Relaxed structures: ZrO2

In ZrO2, one Zr atom in 8 was replaced by Mo, Ag or Pb. All runs used one cell of 24 atoms, in which the atoms and the lattice relaxed.

Mo substituting for Zr in ZrO2 (P42/nmc), 1 in 8, spin-polarized, relaxed in HSE06 (VASP):
{"group": "I-4m2", "cell": {"a": 7.188, "c": 10.165}, "sites": [["Mo", "2b", 0, 0, 0.5], ["O", "8i", 0, 0.2247, 0.6123], ["O", "8i", 0, 0.2294, 0.1148], ["O", "8i", 0, 0.2756, 0.3622], ["O", "8i", 0, 0.2794, 0.8603], ["Zr", "2a", 0, 0, 0], ["Zr", "4f", 0, 0.5, 0.0005], ["Zr", "8h", 0.2495, 0.2505, 0.25]]}

Mo substituting for Zr in ZrO2 (P42/nmc), 1 in 8, spin-polarized, relaxed in PBEsol (VASP):
{"group": "I-4m2", "cell": {"a": 7.178, "c": 10.152}, "sites": [["Mo", "2b", 0, 0, 0.5], ["O", "8i", 0, 0.2251, 0.6124], ["O", "8i", 0, 0.2301, 0.1149], ["O", "8i", 0, 0.2744, 0.3628], ["O", "8i", 0, 0.279, 0.8604], ["Zr", "2a", 0, 0, 0], ["Zr", "4f", 0, 0.5, 0.0005], ["Zr", "8h", 0.2496, 0.2504, 0.25]]}

Mo substituting for Zr in ZrO2 (P42/nmc), 1 in 8, spin-polarized, relaxed in r2SCAN (VASP):
{"group": "I-4m2", "cell": {"a": 7.218, "c": 10.21}, "sites": [["Mo", "2a", 0, 0, 0], ["O", "8i", 0, 0.2243, 0.1119], ["O", "8i", 0, 0.2289, 0.6141], ["O", "8i", 0, 0.277, 0.8613], ["O", "8i", 0, 0.2805, 0.3595], ["Zr", "2b", 0, 0, 0.5], ["Zr", "4f", 0, 0.5, 0.5005], ["Zr", "8h", 0.2495, 0.2505, 0.75]]}

Ag substituting for Zr in ZrO2 (P42/nmc), 1 in 8, spin-polarized, relaxed in HSE06 (VASP):
{"group": "Imm2", "cell": {"a": 7.085, "b": 7.34, "c": 10.489}, "sites": [["Ag", "2b", 0, 0.5, 0.7883], ["O", "4c", 0.2313, 0.5, 0.6537], ["O", "4c", 0.2331, 0.5, 0.1501], ["O", "4c", 0.2483, 0.5, 0.4034], ["O", "4c", 0.249, 0.5, 0.9045], ["O", "4d", 0, 0.2115, 0.5879], ["O", "4d", 0, 0.2206, 0.0934], ["O", "4d", 0, 0.2422, 0.8402], ["O", "4d", 0, 0.249, 0.3454], ["Zr", "2a", 0, 0, 0.2448], ["Zr", "2a", 0, 0, 0.7344], ["Zr", "2b", 0, 0.5, 0.2594], ["Zr", "8e", 0.2471, 0.2541, 0.4995]]}

Ag substituting for Zr in ZrO2 (P42/nmc), 1 in 8, spin-polarized, relaxed in PBEsol (VASP):
{"group": "Imm2", "cell": {"a": 7.078, "b": 7.344, "c": 10.392}, "sites": [["Ag", "2b", 0, 0.5, 0.7865], ["O", "4c", 0.2324, 0.5, 0.6502], ["O", "4c", 0.2339, 0.5, 0.1471], ["O", "4c", 0.2457, 0, 0.9002], ["O", "4c", 0.2463, 0, 0.4017], ["O", "4d", 0, 0.2136, 0.591], ["O", "4d", 0, 0.2235, 0.0969], ["O", "4d", 0, 0.2423, 0.8439], ["O", "4d", 0, 0.2518, 0.3477], ["Zr", "2a", 0, 0, 0.2453], ["Zr", "2a", 0, 0, 0.7368], ["Zr", "2b", 0, 0.5, 0.2567], ["Zr", "8e", 0.2471, 0.255, 0.4999]]}

Ag substituting for Zr in ZrO2 (P42/nmc), 1 in 8, spin-polarized, relaxed in r2SCAN (VASP):
{"group": "Imm2", "cell": {"a": 7.118, "b": 7.361, "c": 10.51}, "sites": [["Ag", "2b", 0, 0.5, 0.7852], ["O", "4c", 0.2334, 0.5, 0.6511], ["O", "4c", 0.2343, 0.5, 0.1485], ["O", "4c", 0.2496, 0.5, 0.4014], ["O", "4c", 0.2497, 0, 0.4028], ["O", "4d", 0, 0.2133, 0.5873], ["O", "4d", 0, 0.2237, 0.0929], ["O", "4d", 0, 0.241, 0.8405], ["O", "4d", 0, 0.2497, 0.344], ["Zr", "2a", 0, 0, 0.2437], ["Zr", "2a", 0, 0, 0.7341], ["Zr", "2b", 0, 0.5, 0.2562], ["Zr", "8e", 0.2473, 0.2546, 0.4984]]}

Pb substituting for Zr in ZrO2 (P42/nmc), 1 in 8, relaxed in HSE06 (VASP):
{"group": "I-4m2", "cell": {"a": 7.214, "c": 10.498}, "sites": [["O", "8i", 0, 0.2455, 0.5972], ["O", "8i", 0, 0.2489, 0.1007], ["O", "8i", 0, 0.2566, 0.3476], ["O", "8i", 0, 0.2649, 0.8457], ["Pb", "2a", 0, 0, 0], ["Zr", "2b", 0, 0, 0.5], ["Zr", "4f", 0, 0.5, 0.5039], ["Zr", "8h", 0.2499, 0.2501, 0.25]]}

Pb substituting for Zr in ZrO2 (P42/nmc), 1 in 8, relaxed in PBEsol (VASP):
{"group": "I-4m2", "cell": {"a": 7.214, "c": 10.455}, "sites": [["O", "8i", 0, 0.245, 0.5989], ["O", "8i", 0, 0.2503, 0.1035], ["O", "8i", 0, 0.2574, 0.3495], ["O", "8i", 0, 0.2655, 0.8473], ["Pb", "2a", 0, 0, 0], ["Zr", "2b", 0, 0, 0.5], ["Zr", "4f", 0, 0.5, 0.5039], ["Zr", "8h", 0.2496, 0.2504, 0.25]]}

Pb substituting for Zr in ZrO2 (P42/nmc), 1 in 8, relaxed in r2SCAN (VASP):
{"group": "I-4m2", "cell": {"a": 7.243, "c": 10.551}, "sites": [["O", "8i", 0, 0.2461, 0.5966], ["O", "8i", 0, 0.2508, 0.1009], ["O", "8i", 0, 0.255, 0.3471], ["O", "8i", 0, 0.2638, 0.8453], ["Pb", "2a", 0, 0, 0], ["Zr", "2b", 0, 0, 0.5], ["Zr", "4f", 0, 0.5, 0.5039], ["Zr", "8h", 0.2497, 0.2503, 0.25]]}
